Crystal record: PrMnCu10 (Cmmm)

The starting structure is Materials Project mp-1219826.

VASP relaxed the atoms and the lattice in PBE, with PBE PAW potentials (Mn_pv, Cu, Pr_3), a 520 eV cutoff, Gaussian smearing of 0.1 eV and 3×3×5 k-points along the computed cell's own vectors. The spins are collinear and spin–orbit coupling is left out, so no moment has an orbital part. An atom's moment is the part within a sphere round it, so the atoms' moments needn't add up to the cell's. In a test, such moments on V to Ni lay typically 0.2 to 0.4 μB from measured ordered moments. In a test, a search of spin orders like the one below ended with antiparallel spins for three in four known antiferromagnets, and with parallel ones for seven in eight ferromagnets.

Computing times, on virtual CPUs of a shared Intel Xeon server
Method | k-points | Work | Runs | Total CPU time
PBE (VASP) | 3×3×5 | 1 cell of 24 atoms, relaxed | 6 | 3.5 h
A total includes any relaxation, mostly from another method's geometry, and further runs for band edges, spin states, other properties or references, whose cells and meshes can differ.

The 4f electrons of Pr are frozen in the core, as in Pr³⁺, so no computed moment includes theirs. By Hund's rules the free ion has 3.2 μB, from spin and orbit together, and a crystal's field can lower that. The PBE formation energy is against the pure elements, each relaxed by the same method, and has no fitted corrections. In a test on known compounds, such values lay typically 0.05 eV per atom from measured enthalpies, and over 0.18 in one case of ten. It doesn't show whether the crystal is stable against other compounds.

The crystal is orthorhombic (Cmmm). Its 24-atom cell in JSON:
{"lattice_angstrom": [[5.8346, -5.8757, 0.0], [5.8346, 5.8757, 0.0], [0.0, 0.0, 4.9656]], "species": ["Mn", "Mn", "Cu", "Cu", "Cu", "Cu", "Cu", "Cu", "Cu", "Cu", "Cu", "Cu", "Cu", "Cu", "Cu", "Cu", "Cu", "Cu", "Cu", "Cu", "Cu", "Cu", "Pr", "Pr"], "fractional": [[0.8891, 0.8891, 0.0], [0.1109, 0.1109, 0.0], [0.2895, 0.0657, 0.5], [0.7105, 0.9343, 0.5], [0.7878, 0.435, 0.5], [0.2122, 0.565, 0.5], [0.565, 0.2122, 0.5], [0.435, 0.7878, 0.5], [0.9343, 0.7105, 0.5], [0.0657, 0.2895, 0.5], [0.1795, 0.8205, 0.76], [0.8205, 0.1795, 0.76], [0.6779, 0.6779, 0.7609], [0.3221, 0.3221, 0.7609], [0.8205, 0.1795, 0.24], [0.1795, 0.8205, 0.24], [0.3221, 0.3221, 0.2391], [0.6779, 0.6779, 0.2391], [0.5, 0.5, 0.5], [0.0, 0.0, 0.5], [0.3888, 0.6112, 0.0], [0.6112, 0.3888, 0.0], [0.5, 0.0, 0.0], [0.0, 0.5, 0.0]]}

Spin moments in μB, without the 4f electrons of Pr, in the same order of atoms:
PBE: 3.71 −3.71 −0.02 0.02 0.00 0.00 0.00 0.00 0.02 −0.02 0.00 0.00 0.03 −0.03 0.00 0.00 −0.03 0.03 0.00 0.00 0.00 0.00 0.00 0.00

Property | Method and value
Net spin moment of the 24-atom cell, without the 4f electrons of Pr | PBE gives 0.00 μB
Formation energy | PBE gives −0.038 eV/atom
Volume | PBE gives 14.19 Å³ per atom

In PBE the state given has antiparallel spins that cancel, and no gap or one of under 0.1 eV. Its spins started with sizes of 4 μB on Mn. The crystal was first relaxed from a start with parallel spins, and one other pattern of signs was then tried at that geometry. That lay 62 meV per atom of Mn below the first state, so it was relaxed in its turn and is the one given. The first had parallel spins, with a net moment of 7.91 μB for this cell. An order that wasn't tried may lie lower. The relaxation kept the symmetry of the atoms and their starting spins. Any distortions of under 0.02 Å were then averaged out.